Relaxed structures: WMo3Se3Te5

Shear strain was applied to WMo3Se3Te5 between [1-100] and [0001]. The strain is the decrease of the right angle between them, in hundredths of a radian. Only the atoms relaxed in the strained cells.

WMo3Se3Te5 (P3m1), +1.12% shear strain between [1-100] and [0001], relaxed in rev-vdW-DF2 (VASP):
{"group": "Cm", "cell": {"a": 5.963, "b": 3.443, "c": 27.424, "beta": 90.64}, "sites": [["Mo", "2a", 0.1652, 0.5, 0.1233], ["Mo", "2a", 0.1682, 0.5, 0.629], ["Mo", "2a", 0.3323, 0, 0.3684], ["Se", "2a", 0.1628, 0.5, 0.3095], ["Se", "2a", 0.1647, 0.5, 0.8165], ["Se", "2a", 0.1704, 0.5, 0.936], ["Te", "2a", 0.1688, 0.5, 0.4364], ["Te", "2a", 0.3287, 0, 0.0559], ["Te", "2a", 0.3317, 0, 0.5616], ["Te", "2a", 0.3351, 0, 0.1908], ["Te", "2a", 0.3381, 0, 0.6965], ["W", "2a", 0.3342, 0, 0.8762]]}

WMo3Se3Te5 (P3m1), +2.25% shear strain between [1-100] and [0001], relaxed in rev-vdW-DF2 (VASP):
{"group": "Cm", "cell": {"a": 5.963, "b": 3.443, "c": 27.425, "beta": 91.29}, "sites": [["Mo", "2a", 0.1625, 0.5, 0.1233], ["Mo", "2a", 0.1695, 0.5, 0.629], ["Mo", "2a", 0.3312, 0, 0.3684], ["Se", "2a", 0.1588, 0.5, 0.3095], ["Se", "2a", 0.1642, 0.5, 0.8164], ["Se", "2a", 0.1756, 0.5, 0.9359], ["Te", "2a", 0.171, 0.5, 0.4364], ["Te", "2a", 0.3227, 0, 0.0559], ["Te", "2a", 0.3297, 0, 0.5616], ["Te", "2a", 0.3356, 0, 0.1908], ["Te", "2a", 0.3427, 0, 0.6965], ["W", "2a", 0.3366, 0, 0.8761]]}

WMo3Se3Te5 (P3m1), +3.38% shear strain between [1-100] and [0001], relaxed in rev-vdW-DF2 (VASP):
{"group": "Cm", "cell": {"a": 5.964, "b": 3.443, "c": 27.427, "beta": 91.94}, "sites": [["Mo", "2a", 0.1539, 0.5, 0.1236], ["Mo", "2a", 0.1726, 0.5, 0.6289], ["Mo", "2a", 0.328, 0, 0.3686], ["Se", "2a", 0.1528, 0.5, 0.3097], ["Se", "2a", 0.1698, 0.5, 0.8161], ["Se", "2a", 0.1871, 0.5, 0.9356], ["Te", "2a", 0.1713, 0.5, 0.4366], ["Te", "2a", 0.3108, 0, 0.0562], ["Te", "2a", 0.3294, 0, 0.5615], ["Te", "2a", 0.3303, 0, 0.1911], ["Te", "2a", 0.3491, 0, 0.6964], ["W", "2a", 0.3451, 0, 0.8758]]}
